Relaxed structures: ZrTiO4

In ZrTiO4, every Ti atom was replaced by Ge, Nb or Hf. Each began in the structure of ZrTiO4, and the atoms and the lattice relaxed within its symmetry.

ZrHfO4 (P21), relaxed in LDA (VASP):
{"group": "P2_1", "cell": {"a": 5.063, "b": 5.16, "c": 5.22, "beta": 99.49}, "sites": [["Hf", "2a", 0.2778, 0.4566, 0.4586], ["O", "2a", 0.0702, 0.1605, 0.5849], ["O", "2a", 0.0769, 0.3455, 0.0878], ["O", "2a", 0.4463, 0.7397, 0.7293], ["O", "2a", 0.4476, 0.7566, 0.2347], ["Zr", "2a", 0.2779, 0.0411, 0.9586]]}

ZrHfO4 (P21), held on the lattice of ZrTiO4, relaxed in LDA (VASP):
{"group": "P2_1", "cell": {"a": 4.906, "b": 5.03, "c": 5.064, "beta": 99.12}, "sites": [["Hf", "2a", 0.2791, 0.4581, 0.4593], ["O", "2a", 0.0887, 0.1254, 0.5555], ["O", "2a", 0.0965, 0.3808, 0.0582], ["O", "2a", 0.44, 0.737, 0.7363], ["O", "2a", 0.4418, 0.7599, 0.2415], ["Zr", "2a", 0.2781, 0.0388, 0.9599]]}
